Relaxed structures: BaLa3

The outermost plane of Ba on both faces of a (11-20) film of BaLa3 was replaced by Ca, Sr or Eu. The film has 24 atoms in its cell. They relaxed, at the in-plane lattice that an earlier step gave it.

A (11-20) film of BaLa3, about 11 Å thick, relaxed in PBEsol:
24
Lattice="12.6096 0.0034 0 -1.1022 6.3573 0 0 0 22.3262" pbc="T T F"
Ba -0.551 3.179 5.703
La 6.305 0.002 6.749
La 3.205 1.611 6.882
La 8.303 4.75 6.882
Ba 0 0 8.102
La 8.947 1.626 8.465
La 5.754 3.18 8.522
La 2.56 4.735 8.465
Ba -0.551 3.179 10.018
La 6.305 0.002 10.248
La 3.037 1.562 10.275
La 8.47 4.798 10.275
La 9.021 1.62 12.051
La 5.754 3.18 12.078
La 2.486 4.741 12.051
Ba 0 0 12.308
La 6.305 0.002 13.805
La 3.112 1.556 13.861
La 8.396 4.804 13.861
Ba -0.551 3.179 14.224
La 8.854 1.571 15.444
La 2.653 4.79 15.444
La 5.754 3.18 15.577
Ba 0 0 16.623

A (11-20) film of BaLa3, about 11 Å thick, with Ca for the outermost Ba, relaxed in PBEsol:
24
Lattice="12.6096 0.0034 0 -1.1022 6.3573 0 0 0 23.9209" pbc="T T F"
Ca -0.551 3.179 6.895
La 6.305 0.002 7.577
La 3.161 1.65 7.656
La 8.347 4.711 7.656
Ba 0 0 8.879
La 8.958 1.636 9.276
La 5.754 3.18 9.306
La 2.549 4.724 9.276
Ba -0.551 3.179 10.802
La 3.047 1.58 11.025
La 8.461 4.781 11.025
La 6.305 0.002 11.08
La 5.754 3.18 12.84
La 9.012 1.602 12.896
La 2.496 4.759 12.896
Ba 0 0 13.119
La 6.305 0.002 14.615
La 3.1 1.546 14.644
La 8.407 4.815 14.644
Ba -0.551 3.179 15.042
La 8.898 1.532 16.265
La 5.754 3.18 16.344
La 2.61 4.829 16.265
Ca 0 0 17.026

A (11-20) film of BaLa3, about 11 Å thick, with Sr for the outermost Ba, relaxed in PBEsol:
24
Lattice="12.6096 0.0034 0 -1.1022 6.3573 0 0 0 23.9209" pbc="T T F"
Sr -0.551 3.179 6.634
La 6.305 0.002 7.57
La 3.191 1.615 7.676
La 8.316 4.746 7.676
Ba 0 0 8.886
La 8.945 1.642 9.271
La 5.754 3.18 9.296
La 2.563 4.719 9.271
Ba -0.551 3.179 10.798
La 3.043 1.568 11.041
La 8.464 4.793 11.041
La 6.305 0.002 11.074
La 5.754 3.18 12.847
La 9.015 1.614 12.88
La 2.492 4.747 12.88
Ba 0 0 13.122
La 6.305 0.002 14.625
La 3.114 1.541 14.65
La 8.394 4.82 14.65
Ba -0.551 3.179 15.034
La 8.867 1.567 16.245
La 2.64 4.793 16.245
La 5.754 3.18 16.351
Sr 0 0 17.287

A (11-20) film of BaLa3, about 11 Å thick, with Eu for the outermost Ba, spin-polarized, relaxed in PBEsol:
24
Lattice="12.6096 0.0034 0 -1.1022 6.3573 0 0 0 23.9209" pbc="T T F"
Eu -0.551 3.179 6.851
La 6.305 0.002 7.586
La 3.161 1.649 7.65
La 8.346 4.711 7.65
Ba 0 0 8.88
La 8.962 1.629 9.272
La 5.754 3.18 9.293
La 2.545 4.732 9.272
Ba -0.551 3.179 10.82
La 3.053 1.586 11.033
La 8.454 4.774 11.033
La 6.305 0.002 11.09
La 5.754 3.18 12.83
La 9.006 1.596 12.888
La 2.502 4.765 12.888
Ba 0 0 13.101
La 6.305 0.002 14.628
La 3.096 1.553 14.648
La 8.411 4.808 14.648
Ba -0.551 3.179 15.041
La 8.897 1.533 16.271
La 5.754 3.18 16.335
La 2.61 4.828 16.271
Eu 0 0 17.069
